Relaxed structures: Cd6HgSe7

In Cd6HgSe7, one Cd atom in 18 (site 4 of 6) was replaced by Mg or Zn. All runs used one cell of 42 atoms, in which the atoms and the lattice relaxed.

Cd6HgSe7 (R3m), relaxed in HSE06:
{"group": "R3m", "cell": {"a": 4.349, "c": 74.506}, "sites": [["Cd", "3a", 0, 0, 0.0002], ["Cd", "3a", 0, 0, 0.1428], ["Cd", "3a", 0, 0, 0.4286], ["Cd", "3a", 0, 0, 0.5713], ["Cd", "3a", 0, 0, 0.7144], ["Cd", "3a", 0, 0, 0.8571], ["Hg", "3a", 0, 0, 0.2856], ["Se", "3a", 0, 0, 0.1071], ["Se", "3a", 0, 0, 0.2497], ["Se", "3a", 0, 0, 0.3929], ["Se", "3a", 0, 0, 0.5356], ["Se", "3a", 0, 0, 0.6787], ["Se", "3a", 0, 0, 0.8214], ["Se", "3a", 0, 0, 0.9645]]}

Cd6HgSe7 (R3m), relaxed in HSE12s+SOC:
{"group": "R3m", "cell": {"a": 4.342, "c": 74.394}, "sites": [["Cd", "3a", 0, 0, 0.0001], ["Cd", "3a", 0, 0, 0.1429], ["Cd", "3a", 0, 0, 0.4286], ["Cd", "3a", 0, 0, 0.5715], ["Cd", "3a", 0, 0, 0.7143], ["Cd", "3a", 0, 0, 0.8571], ["Hg", "3a", 0, 0, 0.2856], ["Se", "3a", 0, 0, 0.1071], ["Se", "3a", 0, 0, 0.2499], ["Se", "3a", 0, 0, 0.3928], ["Se", "3a", 0, 0, 0.5357], ["Se", "3a", 0, 0, 0.6786], ["Se", "3a", 0, 0, 0.8214], ["Se", "3a", 0, 0, 0.9643]]}

Mg substituting for Cd (site 4 of 6) in Cd6HgSe7 (R3m), 1 in 18, relaxed in HSE06:
42
Lattice="0 7.522 0 6.5142 3.761 0.0001 -2.1716 -1.2538 -24.7981" pbc="T T T"
Se -0.001 2.508 -22.155
Se 2.172 6.269 -22.157
Se 4.343 10.028 -22.155
Hg 0.001 0 -21.243
Hg 2.171 3.762 -21.243
Hg 4.342 7.522 -21.236
Se 0 0 -18.573
Se 2.171 3.761 -18.573
Se 4.343 7.522 -18.567
Cd 2.17 1.255 -17.691
Cd 0.002 5.016 -17.691
Cd 4.343 5.012 -17.691
Se 2.165 1.257 -15.028
Se 0.006 5.018 -15.028
Se 4.343 5.008 -15.028
Cd -0.006 2.511 -14.138
Cd 2.177 6.272 -14.138
Cd 4.343 10.022 -14.138
Se -0.048 2.535 -11.477
Se 2.22 6.296 -11.477
Se 4.343 9.973 -11.477
Cd 0 0 -10.637
Cd 2.171 3.761 -10.637
Mg 4.343 7.522 -10.631
Se 0 0 -7.978
Se 2.171 3.761 -7.978
Se 4.343 7.522 -8.046
Cd -0.013 5.007 -7.111
Cd 4.343 5.029 -7.111
Cd 2.184 8.768 -7.111
Se -0.004 5.013 -4.452
Se 4.343 5.018 -4.452
Se 2.175 8.774 -4.452
Cd 0.002 2.506 -3.564
Cd 4.343 2.51 -3.564
Cd 2.169 6.267 -3.564
Se 0.001 2.507 -0.904
Se 4.343 2.508 -0.904
Se 2.171 6.268 -0.904
Cd 0 0 -0.018
Cd 2.171 3.761 -0.018
Cd 4.343 7.522 -0.021

Mg substituting for Cd (site 4 of 6) in Cd6HgSe7 (R3m), 1 in 18, relaxed in PBEsol (doubtful: it relaxed to a cell whose proportions differ from the given one's by over 8%):
42
Lattice="0.0001 7.4526 0.0001 6.4543 3.7264 0.0002 -2.1519 -1.2424 -24.5612" pbc="T T T"
Se 0 2.485 -21.953
Se 2.153 6.211 -21.955
Se 4.304 9.936 -21.952
Hg 0.001 0 -21.041
Hg 2.152 3.727 -21.041
Hg 4.303 7.453 -21.035
Se 0 0 -18.391
Se 2.151 3.726 -18.391
Se 4.303 7.453 -18.385
Cd 2.15 1.243 -17.519
Cd 0.002 4.969 -17.518
Cd 4.303 4.966 -17.518
Se 2.147 1.244 -14.882
Se 0.004 4.971 -14.882
Se 4.303 4.964 -14.882
Cd -0.004 2.486 -14.004
Cd 2.154 6.212 -14.004
Cd 4.303 9.933 -14.003
Se -0.037 2.505 -11.369
Se 2.188 6.232 -11.369
Se 4.302 9.894 -11.369
Cd -0.001 0 -10.534
Cd 2.151 3.726 -10.534
Mg 4.302 7.452 -10.528
Se 4.302 7.452 -7.953
Se 0 0 -7.899
Se 2.151 3.726 -7.899
Cd -0.011 4.962 -7.04
Cd 4.302 4.98 -7.04
Cd 2.161 8.688 -7.04
Se -0.003 4.967 -4.407
Se 4.302 4.971 -4.407
Se 2.153 8.693 -4.407
Cd 0.001 2.483 -3.532
Cd 4.302 2.486 -3.532
Cd 2.149 6.209 -3.532
Se 0.001 2.483 -0.898
Se 4.302 2.485 -0.898
Se 2.151 6.21 -0.898
Cd 0 -0.001 -0.024
Cd 2.151 3.726 -0.024
Cd 4.303 7.453 -0.027

Mg substituting for Cd (site 4 of 6) in Cd6HgSe7 (R3m), 1 in 18, relaxed in r2SCAN:
42
Lattice="0 7.5123 0 6.5059 3.7562 0.0001 -2.1689 -1.2522 -24.7645" pbc="T T T"
Se -0.001 2.505 -22.134
Se 2.17 6.261 -22.137
Se 4.338 10.015 -22.134
Hg 2.169 3.757 -21.212
Hg 0.001 7.512 -21.212
Hg 4.337 7.512 -21.202
Se 0 0 -18.54
Se 2.169 3.756 -18.54
Se 4.337 7.512 -18.531
Cd 2.166 1.254 -17.662
Cd 0.003 5.01 -17.662
Cd 4.337 5.005 -17.662
Se 2.163 1.255 -15.003
Se 0.006 5.011 -15.003
Se 4.337 5.002 -15.003
Cd -0.005 2.507 -14.115
Cd 2.174 6.263 -14.115
Cd 4.337 10.01 -14.115
Se -0.05 2.533 -11.458
Se 2.218 6.289 -11.458
Se 4.337 9.959 -11.458
Cd 0 0 -10.624
Cd 2.168 3.756 -10.624
Mg 4.337 7.512 -10.616
Se 0 0 -7.967
Se 2.168 3.756 -7.967
Se 4.337 7.512 -8.037
Cd -0.013 5.001 -7.103
Cd 4.337 5.023 -7.103
Cd 2.181 8.757 -7.103
Se -0.004 5.006 -4.448
Se 4.337 5.012 -4.448
Se 2.172 8.762 -4.448
Cd 0.003 2.502 -3.563
Cd 4.337 2.507 -3.563
Cd 2.165 6.258 -3.563
Se 0.001 2.503 -0.907
Se 4.337 2.506 -0.907
Se 2.168 6.26 -0.907
Cd 0 -0.001 -0.024
Cd 2.168 3.756 -0.024
Cd 4.338 7.513 -0.028

Mg substituting for Cd (site 4 of 6) in Cd6HgSe7 (R3m), 1 in 18, relaxed in HSE12s+SOC:
42
Lattice="0 7.5096 0 6.5035 3.7548 0.0001 -2.168 -1.2517 -24.7601" pbc="T T T"
Se -0.001 2.504 -22.108
Se 2.169 6.258 -22.111
Se 4.336 10.012 -22.108
Hg 0 0 -21.214
Hg 2.168 3.755 -21.214
Hg 4.335 7.509 -21.209
Se 0 0 -18.555
Se 2.168 3.755 -18.555
Se 4.336 7.51 -18.55
Cd 2.166 1.253 -17.673
Cd 0.002 5.007 -17.673
Cd 4.336 5.004 -17.673
Se 2.162 1.255 -15.013
Se 0.006 5.01 -15.013
Se 4.336 5 -15.013
Cd -0.006 2.507 -14.122
Cd 2.174 6.261 -14.122
Cd 4.336 10.006 -14.121
Se -0.049 2.531 -11.463
Se 2.216 6.286 -11.463
Se 4.336 9.957 -11.463
Cd 0 0 -10.623
Cd 2.168 3.755 -10.623
Mg 4.336 7.51 -10.615
Se 0 0 -7.966
Se 2.168 3.755 -7.965
Se 4.336 7.509 -8.032
Cd -0.012 4.999 -7.098
Cd 4.336 5.02 -7.098
Cd 2.18 8.754 -7.098
Se -0.003 5.004 -4.441
Se 4.336 5.01 -4.441
Se 2.171 8.759 -4.441
Cd 0.002 2.502 -3.553
Cd 4.336 2.506 -3.553
Cd 2.165 6.257 -3.553
Se 0.001 2.502 -0.895
Se 4.335 2.504 -0.895
Se 2.167 6.258 -0.895
Cd 0 0 -0.009
Cd 2.167 3.755 -0.009
Cd 4.336 7.51 -0.012

Zn substituting for Cd (site 4 of 6) in Cd6HgSe7 (R3m), 1 in 18, relaxed in HSE06:
42
Lattice="0 7.5062 0 6.5006 3.7531 0.0001 -2.1671 -1.2512 -24.7521" pbc="T T T"
Se -0.002 2.503 -22.114
Se 2.169 6.257 -22.12
Se 4.334 10.005 -22.114
Hg 2.167 3.755 -21.199
Hg 0.001 7.505 -21.199
Hg 4.332 7.505 -21.182
Se 0 0 -18.53
Se 2.167 3.753 -18.53
Se 4.334 7.506 -18.514
Cd 2.162 1.254 -17.638
Cd 0.005 5.007 -17.638
Cd 4.334 4.998 -17.638
Se 2.148 1.262 -14.976
Se 0.019 5.015 -14.976
Se 4.334 4.982 -14.976
Cd -0.024 2.516 -14.079
Cd 2.191 6.269 -14.079
Cd 4.334 9.98 -14.079
Se -0.109 2.565 -11.418
Se 2.276 6.318 -11.418
Se 4.334 9.883 -11.418
Cd 0 0 -10.62
Cd 2.167 3.753 -10.62
Zn 4.334 7.506 -10.613
Se 4.334 7.506 -8.12
Se 0 0 -7.969
Se 2.167 3.753 -7.969
Cd -0.026 4.989 -7.13
Cd 4.334 5.033 -7.131
Cd 2.192 8.743 -7.131
Se -0.009 4.999 -4.47
Se 4.334 5.014 -4.471
Se 2.175 8.752 -4.471
Cd 0.006 2.498 -3.576
Cd 4.333 2.509 -3.576
Cd 2.161 6.252 -3.576
Se 0.002 2.5 -0.916
Se 4.333 2.505 -0.916
Se 2.166 6.255 -0.916
Cd 2.166 3.754 -0.021
Cd 0 7.505 -0.021
Cd 4.335 7.507 -0.029

Zn substituting for Cd (site 4 of 6) in Cd6HgSe7 (R3m), 1 in 18, relaxed in PBEsol (doubtful: it relaxed to a cell whose proportions differ from the given one's by over 8%):
42
Lattice="0.0001 7.433 0.0001 6.4374 3.7166 0.0002 -2.1464 -1.2392 -24.5076" pbc="T T T"
Se -0.003 2.48 -21.904
Se 2.15 6.197 -21.912
Se 4.292 9.907 -21.904
Hg 2.147 3.719 -20.991
Hg 0.003 7.432 -20.991
Hg 4.291 7.433 -20.967
Se 0 0 -18.341
Se 2.146 3.717 -18.341
Se 4.291 7.433 -18.32
Cd 2.139 1.243 -17.455
Cd 4.292 4.948 -17.454
Cd 0.006 4.959 -17.454
Se 2.125 1.251 -14.819
Se 4.291 4.932 -14.819
Se 0.02 4.967 -14.819
Cd -0.025 2.492 -13.932
Cd 2.171 6.208 -13.932
Cd 4.291 9.881 -13.931
Se -0.114 2.543 -11.297
Se 2.259 6.259 -11.297
Se 4.291 9.78 -11.296
Cd -0.001 0 -10.518
Cd 2.145 3.716 -10.518
Zn 4.291 7.433 -10.509
Se 4.291 7.433 -8.048
Se 0 0 -7.891
Se 2.145 3.716 -7.891
Cd -0.028 4.939 -7.064
Cd 4.291 4.987 -7.064
Cd 2.173 8.656 -7.064
Se -0.01 4.949 -4.431
Se 4.291 4.966 -4.432
Se 2.155 8.666 -4.432
Cd 0.007 2.473 -3.546
Cd 4.291 2.486 -3.546
Cd 2.138 6.19 -3.546
Se 0.002 2.475 -0.914
Se 4.29 2.481 -0.914
Se 2.144 6.193 -0.914
Cd 2.144 3.717 -0.027
Cd 0 7.431 -0.027
Cd 4.293 7.434 -0.038

Zn substituting for Cd (site 4 of 6) in Cd6HgSe7 (R3m), 1 in 18, relaxed in r2SCAN:
42
Lattice="0 7.4943 0.0001 6.4903 3.7472 0.0001 -2.1637 -1.2492 -24.7151" pbc="T T T"
Se -0.004 2.501 -22.089
Se 2.168 6.248 -22.097
Se 4.327 9.988 -22.089
Hg 2.164 3.75 -21.167
Hg 0.002 7.493 -21.167
Hg 4.325 7.493 -21.138
Se 0 0 -18.495
Se 2.164 3.748 -18.495
Se 4.327 7.494 -18.47
Cd 2.156 1.254 -17.603
Cd 0.007 5 -17.603
Cd 4.327 4.988 -17.603
Se 2.142 1.261 -14.945
Se 0.021 5.008 -14.945
Se 4.327 4.972 -14.945
Cd -0.027 2.513 -14.049
Cd 2.19 6.261 -14.049
Cd 4.327 9.962 -14.049
Se -0.118 2.566 -11.392
Se 2.281 6.313 -11.392
Se 4.327 9.856 -11.392
Cd 0 0 -10.607
Cd 2.163 3.747 -10.607
Zn 4.327 7.494 -10.596
Se 4.327 7.494 -8.121
Se 0 0 -7.959
Se 2.163 3.747 -7.959
Cd -0.028 4.98 -7.126
Cd 4.327 5.028 -7.126
Cd 2.191 8.727 -7.126
Se -0.01 4.99 -4.47
Se 4.327 5.008 -4.471
Se 2.173 8.737 -4.471
Cd 0.008 2.493 -3.577
Cd 4.326 2.507 -3.577
Cd 2.155 6.241 -3.577
Se 0.003 2.495 -0.922
Se 4.325 2.502 -0.922
Se 2.162 6.245 -0.922
Cd 2.162 3.748 -0.027
Cd 0 7.492 -0.027
Cd 4.329 7.495 -0.038

Zn substituting for Cd (site 4 of 6) in Cd6HgSe7 (R3m), 1 in 18, relaxed in HSE12s+SOC:
42
Lattice="0 7.4945 0 6.4905 3.7473 0.0001 -2.1637 -1.2492 -24.7151" pbc="T T T"
Se -0.002 2.499 -22.068
Se 2.166 6.247 -22.073
Se 4.327 9.99 -22.068
Hg 2.163 3.749 -21.171
Hg 0.001 7.494 -21.171
Hg 4.326 7.494 -21.157
Se 0 0 -18.513
Se 2.164 3.748 -18.513
Se 4.327 7.494 -18.499
Cd 2.159 1.252 -17.622
Cd 0.004 4.999 -17.622
Cd 4.327 4.991 -17.622
Se 2.145 1.26 -14.962
Se 0.018 5.007 -14.962
Se 4.327 4.975 -14.962
Cd -0.023 2.512 -14.064
Cd 2.187 6.259 -14.064
Cd 4.327 9.966 -14.064
Se -0.107 2.56 -11.405
Se 2.27 6.307 -11.406
Se 4.327 9.869 -11.405
Cd 0 0 -10.606
Cd 2.163 3.747 -10.606
Zn 4.327 7.494 -10.598
Se 4.327 7.494 -8.104
Se 0 0 -7.957
Se 2.163 3.747 -7.957
Cd -0.025 4.982 -7.117
Cd 4.327 5.025 -7.117
Cd 2.188 8.729 -7.117
Se -0.009 4.991 -4.459
Se 4.327 5.006 -4.459
Se 2.172 8.739 -4.459
Cd 0.006 2.494 -3.564
Cd 4.327 2.505 -3.564
Cd 2.157 6.242 -3.564
Se 0.002 2.496 -0.907
Se 4.326 2.501 -0.907
Se 2.162 6.245 -0.907
Cd 2.163 3.748 -0.012
Cd 0 7.493 -0.012
Cd 4.328 7.495 -0.02
